Relaxed structures: ZrNb2C3

One point defect at a time was put into ZrNb2C3: C vacancy (site 1 of 2); Zr vacancy; N interstitial. The perfect cell has 30 atoms. Its lattice was held, and the atoms relaxed.

ZrNb2C3 (Immm), relaxed in r2SCAN:
{"group": "Immm", "cell": {"a": 3.219, "b": 4.553, "c": 9.654}, "sites": [["C", "2d", 0, 0.5, 0], ["C", "4j", 0, 0.5, 0.3288], ["Nb", "4i", 0, 0, 0.3344], ["Zr", "2a", 0, 0, 0]]}

ZrNb2C3 (Immm), relaxed in PBEsol:
{"group": "Immm", "cell": {"a": 3.193, "b": 4.518, "c": 9.581}, "sites": [["C", "2d", 0, 0.5, 0], ["C", "4j", 0, 0.5, 0.3288], ["Nb", "4i", 0, 0, 0.3343], ["Zr", "2a", 0, 0, 0]]}

A neutral C vacancy (site 1 of 2) in ZrNb2C3 (Immm), 30-atom cell, relaxed in r2SCAN:
{"group": "C2/m", "cell": {"a": 10.677, "b": 9.654, "c": 7.885, "beta": 119.49}, "sites": [["C", "4h", 0, 0.1732, 0.5], ["C", "4i", 0.1042, 0, 0.9057], ["C", "4i", 0.1987, 0.5, 0.3011], ["C", "8j", 0.0997, 0.3297, 0.8991], ["C", "8j", 0.2011, 0.171, 0.3024], ["Nb", "4g", 0, 0.1679, 0], ["Nb", "8j", 0.1037, 0.3246, 0.3915], ["Nb", "8j", 0.2016, 0.1667, 0.8009], ["Zr", "2b", 0, 0.5, 0], ["Zr", "4i", 0.0993, 0, 0.3993], ["Zr", "4i", 0.203, 0.5, 0.8022]]}

A neutral C vacancy (site 1 of 2) in ZrNb2C3 (Immm), 30-atom cell, relaxed in PBEsol:
{"group": "C2/m", "cell": {"a": 10.592, "b": 9.581, "c": 7.823, "beta": 119.47}, "sites": [["C", "4h", 0, 0.1731, 0.5], ["C", "4i", 0.1043, 0, 0.9058], ["C", "4i", 0.1987, 0.5, 0.3013], ["C", "8j", 0.0997, 0.3297, 0.8991], ["C", "8j", 0.201, 0.171, 0.3023], ["Nb", "4g", 0, 0.1676, 0], ["Nb", "8j", 0.1037, 0.325, 0.3923], ["Nb", "8j", 0.201, 0.1668, 0.8004], ["Zr", "2b", 0, 0.5, 0], ["Zr", "4i", 0.0994, 0, 0.3993], ["Zr", "4i", 0.2025, 0.5, 0.8018]]}

A neutral Zr vacancy in ZrNb2C3 (Immm), 30-atom cell, relaxed in r2SCAN:
{"group": "C2/m", "cell": {"a": 10.677, "b": 9.654, "c": 7.885, "beta": 119.49}, "sites": [["C", "2c", 0, 0, 0.5], ["C", "4h", 0, 0.329, 0.5], ["C", "4i", 0.1031, 0.5, 0.8998], ["C", "4i", 0.2003, 0, 0.3016], ["C", "8j", 0.1015, 0.1757, 0.898], ["C", "8j", 0.1977, 0.3274, 0.2971], ["Nb", "4g", 0, 0.3258, 0], ["Nb", "8j", 0.0948, 0.1645, 0.3922], ["Nb", "8j", 0.2115, 0.3393, 0.8041], ["Zr", "4i", 0.0958, 0.5, 0.3938], ["Zr", "4i", 0.1985, 0, 0.8037]]}

A neutral Zr vacancy in ZrNb2C3 (Immm), 30-atom cell, relaxed in PBEsol:
{"group": "C2/m", "cell": {"a": 10.592, "b": 9.581, "c": 7.823, "beta": 119.47}, "sites": [["C", "2c", 0, 0, 0.5], ["C", "4h", 0, 0.3292, 0.5], ["C", "4i", 0.1024, 0.5, 0.8997], ["C", "4i", 0.199, 0, 0.2995], ["C", "8j", 0.101, 0.1749, 0.8987], ["C", "8j", 0.1986, 0.3279, 0.298], ["Nb", "4g", 0, 0.3276, 0], ["Nb", "8j", 0.0959, 0.1647, 0.3936], ["Nb", "8j", 0.2096, 0.3385, 0.8033], ["Zr", "4i", 0.0969, 0.5, 0.3951], ["Zr", "4i", 0.1982, 0, 0.8033]]}

A neutral N interstitial in ZrNb2C3 (Immm), 30-atom cell, relaxed in r2SCAN:
31
Lattice="4.8286 2.2763 -4.8268 4.8286 2.2763 4.8268 6.4382 -4.5527 0" pbc="T T T"
C 9.69 -2.203 -3.205
Nb 6.378 0.125 -3.243
Nb 9.43 0.113 -3.163
C 6.467 2.349 -3.174
Nb 8.068 -2.212 -1.763
C 4.819 0.085 -1.693
Nb 11.237 -2.171 -1.584
C 8.001 0.088 -1.632
C 11.267 0.073 -1.566
Nb 8.048 2.35 -1.563
C 6.438 -2.203 -0.455
Zr 6.452 -4.433 -0.006
C 3.215 -2.197 -0.023
C 9.661 -2.209 -0.023
Zr 6.424 0.027 -0.006
Zr 3.219 0.073 -0.042
Zr 9.649 0.067 -0.003
Zr 12.884 0.08 -0.003
C 6.435 2.322 -0.019
C 9.66 2.378 -0.019
N 6.438 -2.203 0.85
C 8.015 0.074 1.621
C 11.267 0.073 1.593
Nb 4.889 2.298 1.583
Nb 8.048 2.35 1.585
Nb 8.275 -2.243 1.663
C 4.8 0.074 1.653
Nb 9.637 0.082 3.064
C 6.448 2.338 3.134
C 9.704 -2.217 3.195
Nb 6.468 0.042 3.243

A neutral N interstitial in ZrNb2C3 (Immm), 30-atom cell, relaxed in PBEsol:
31
Lattice="4.7899 2.2592 -4.7907 4.7899 2.2592 4.7907 6.3865 -4.5185 0" pbc="T T T"
C 9.617 -2.184 -3.186
Nb 6.339 0.102 -3.22
Nb 9.357 0.104 -3.131
C 6.415 2.331 -3.146
Nb 8.029 -2.199 -1.742
C 4.779 0.083 -1.677
Nb 11.159 -2.166 -1.578
C 7.929 0.083 -1.611
C 11.176 0.073 -1.573
Nb 7.983 2.332 -1.555
C 6.387 -2.186 -0.462
Zr 6.408 -4.403 -0.004
C 3.188 -2.181 -0.027
C 9.585 -2.191 -0.027
Zr 6.365 0.03 -0.004
Zr 3.193 0.073 -0.032
Zr 9.568 0.068 -0.008
Zr 12.785 0.078 -0.008
C 6.384 2.307 -0.018
C 9.583 2.358 -0.018
N 6.387 -2.186 0.838
Nb 11.224 -2.216 1.571
C 4.761 0.074 1.645
C 7.946 0.071 1.605
C 11.176 0.073 1.581
Nb 7.983 2.332 1.57
Nb 8.206 -2.218 1.66
Nb 9.534 0.086 3.049
C 6.398 2.322 3.113
C 9.634 -2.196 3.18
Nb 6.404 0.052 3.213
